Ag2BeSiO4 (Pc)

Ag2BeSiO4 was built from Li2BeSiO4 (Pc) by replacing Li by Ag.

How was it computed?
Quantum ESPRESSO relaxed the cell in PBEsol, with GBRV 1.5 ultrasoft PBEsol pseudopotentials, cutoffs of 50 Ry for the orbitals and 400 Ry for the density, and Gaussian smearing of 0.02 eV. That geometry also served for the hybrid HSE06@PBE (GPAW). A copy was also relaxed with the machine-learned potential MACE-MPA-0.

Computing times, on virtual CPUs of a shared server
Method | k-points | One run
PBEsol (Quantum ESPRESSO) | 7×5×7 | 2.9 min on 16 CPUs
r2SCAN (VASP) | 7×5×7 | not given
HSE06@PBE (GPAW) | 4×3×4 | not given
MACE-MPA-0 | n/a | under 1 s on 1 CPU
One run is the wall time to compute the 16-atom cell from scratch, at fixed geometry with those k-points, plus any analysis of its bands, orbitals and charges, which differs between methods.

What does the calculation predict?
Band gap (eV): PBEsol gives 0.96, HSE06@PBE gives 2.56
Formation energy (eV/atom): PBEsol gives −1.772, MACE-MPA-0 gives −1.868
Volume per atom (Å³): PBEsol gives 11.09, MACE-MPA-0 gives 11.63
Bulk modulus (GPa): MACE-MPA-0 gives 115

In PBEsol the gap is indirect; the valence edge is mainly O p and Ag d; the conduction edge is mainly Ag s and O s. Local-orbital PBE+D3(BJ) in the program SIESTA has no result, as its relaxation didn't settle in 14 steps.

What is known of its stability?
At 0 K, MACE-MPA-0 finds no imaginary vibration in a supercell of 64 atoms.

Where are the atoms?
The crystal is monoclinic (Pc). Its primitive cell in fractional coordinates:
a, b, c = 5.123, 5.124, 8.473 Å; α, β, γ = 90°, 127.12°, 90°
Ag 0.5026 0.2184 0.4966
Ag 0.5026 0.7816 0.9966
Ag 0.2557 0.2891 0.7495
Ag 0.2557 0.7109 0.2495
Be 0.7551 0.2984 0.2471
Be 0.7551 0.7016 0.7471
O 0.3783 0.2276 0.0609
O 0.0037 0.724 0.686
O 0.8826 0.8969 0.9342
O 0.3783 0.7724 0.5609
O 0.8826 0.1031 0.4342
O 0.7591 0.3967 0.8115
O 0.7591 0.6033 0.3115
O 0.0037 0.276 0.186
Si 0.0078 0.2009 0.9992
Si 0.0078 0.7991 0.4992